Relaxed structures: HfTiAl2

In HfTiAl2, a fraction x of the Hf atoms was replaced by Zr. Every composition used one cell of 12 atoms with 3 of these sites, and the atoms and the lattice relaxed.

HfTiAl2 (Cmmm), relaxed in r2SCAN (our DFT code):
{"group": "Cmmm", "cell": {"a": 5.79, "b": 5.796, "c": 4.138}, "sites": [["Al", "4f", 0.25, 0.25, 0.5], ["Hf", "2a", 0, 0, 0], ["Ti", "2b", 0, 0.5, 0]]}

HfTiAl2 (Cmmm), relaxed in PBEsol (our DFT code):
{"group": "Cmmm", "cell": {"a": 5.754, "b": 5.759, "c": 4.117}, "sites": [["Al", "4f", 0.25, 0.25, 0.5], ["Hf", "2a", 0, 0, 0], ["Ti", "2b", 0, 0.5, 0]]}

HfTiAl2 (started in Cmmm), relaxed in rMS-RPBEl (VASP):
{"group": "C2/m", "cell": {"a": 5.812, "b": 5.807, "c": 4.162, "beta": 90.02}, "sites": [["Al", "4f", 0.25, 0.25, 0.5], ["Hf", "2a", 0, 0, 0], ["Ti", "2b", 0, 0.5, 0]]}

HfTiAl2 (started in Cmmm), relaxed in HSE06 (our DFT code):
{"group": "C2/m", "cell": {"a": 5.808, "b": 5.798, "c": 4.154, "beta": 90.01}, "sites": [["Al", "4f", 0.25, 0.25, 0.5], ["Hf", "2a", 0, 0, 0], ["Ti", "2b", 0, 0.5, 0]]}

Hf2ZrTi3Al6 (C2/m), relaxed in PBEsol (our DFT code):
{"group": "C2/m", "cell": {"a": 10.064, "b": 5.764, "c": 7.091, "beta": 90.6}, "sites": [["Al", "4e", 0.25, 0.25, 0], ["Al", "8j", 0.0832, 0.2514, 0.6655], ["Hf", "4i", 0.1673, 0.5, 0.3315], ["Ti", "2b", 0, 0.5, 0], ["Ti", "4i", 0.167, 0, 0.335], ["Zr", "2a", 0, 0, 0]]}

Hf2ZrTi3Al6 (C2/m), relaxed in rMS-RPBEl (VASP):
{"group": "C2/m", "cell": {"a": 10.171, "b": 5.82, "c": 7.167, "beta": 90.64}, "sites": [["Al", "4e", 0.25, 0.25, 0], ["Al", "8j", 0.0831, 0.2513, 0.6651], ["Hf", "4i", 0.1673, 0.5, 0.3315], ["Ti", "2b", 0, 0.5, 0], ["Ti", "4i", 0.1673, 0, 0.3344], ["Zr", "2a", 0, 0, 0]]}

Hf2ZrTi3Al6 (C2/m), relaxed in HSE06 (our DFT code):
{"group": "C2/m", "cell": {"a": 10.145, "b": 5.807, "c": 7.149, "beta": 90.59}, "sites": [["Al", "4e", 0.25, 0.25, 0], ["Al", "8j", 0.0831, 0.2511, 0.6657], ["Hf", "4i", 0.1671, 0.5, 0.3314], ["Ti", "2b", 0, 0.5, 0], ["Ti", "4i", 0.1671, 0, 0.3352], ["Zr", "2a", 0, 0, 0]]}

HfZr2Ti3Al6 (C2/m), relaxed in PBEsol (our DFT code):
{"group": "C2/m", "cell": {"a": 10.081, "b": 5.775, "c": 7.101, "beta": 90.64}, "sites": [["Al", "4e", 0.25, 0.25, 0], ["Al", "8j", 0.0835, 0.2515, 0.6678], ["Hf", "2b", 0, 0.5, 0], ["Ti", "2a", 0, 0, 0], ["Ti", "4i", 0.1665, 0.5, 0.3317], ["Zr", "4i", 0.1659, 0, 0.3351]]}

HfZr2Ti3Al6 (C2/m), relaxed in rMS-RPBEl (VASP):
{"group": "C2/m", "cell": {"a": 10.191, "b": 5.835, "c": 7.181, "beta": 90.63}, "sites": [["Al", "4e", 0.25, 0.25, 0], ["Al", "8j", 0.0835, 0.2517, 0.668], ["Hf", "2b", 0, 0.5, 0], ["Ti", "2a", 0, 0, 0], ["Ti", "4i", 0.1663, 0.5, 0.3309], ["Zr", "4i", 0.1659, 0, 0.3354]]}

HfZr2Ti3Al6 (C2/m), relaxed in HSE06 (our DFT code):
{"group": "C2/m", "cell": {"a": 10.155, "b": 5.815, "c": 7.157, "beta": 90.56}, "sites": [["Al", "4e", 0.25, 0.25, 0], ["Al", "8j", 0.0836, 0.2513, 0.6676], ["Hf", "2b", 0, 0.5, 0], ["Ti", "2a", 0, 0, 0], ["Ti", "4i", 0.1663, 0.5, 0.3315], ["Zr", "4i", 0.166, 0, 0.3353]]}

ZrTiAl2 (P4/mmm), relaxed in r2SCAN (our DFT code):
{"group": "P4/mmm", "cell": {"a": 4.121, "c": 4.166}, "sites": [["Al", "2e", 0, 0.5, 0.5], ["Ti", "1c", 0.5, 0.5, 0], ["Zr", "1a", 0, 0, 0]]}

ZrTiAl2 (started in P4/mmm), relaxed in PBEsol (our DFT code):
{"group": "Cmmm", "cell": {"a": 5.781, "b": 5.786, "c": 4.139}, "sites": [["Al", "4f", 0.25, 0.25, 0.5], ["Ti", "2b", 0, 0.5, 0], ["Zr", "2a", 0, 0, 0]]}

ZrTiAl2 (started in P4/mmm), relaxed in rMS-RPBEl (VASP):
{"group": "Cmmm", "cell": {"a": 5.849, "b": 5.85, "c": 4.188}, "sites": [["Al", "4f", 0.25, 0.25, 0.5], ["Ti", "2b", 0, 0.5, 0], ["Zr", "2a", 0, 0, 0]]}

ZrTiAl2 (started in P4/mmm), relaxed in HSE06 (our DFT code):
{"group": "Cmmm", "cell": {"a": 5.823, "b": 5.832, "c": 4.164}, "sites": [["Al", "4f", 0.25, 0.25, 0.5], ["Ti", "2b", 0, 0.5, 0], ["Zr", "2a", 0, 0, 0]]}
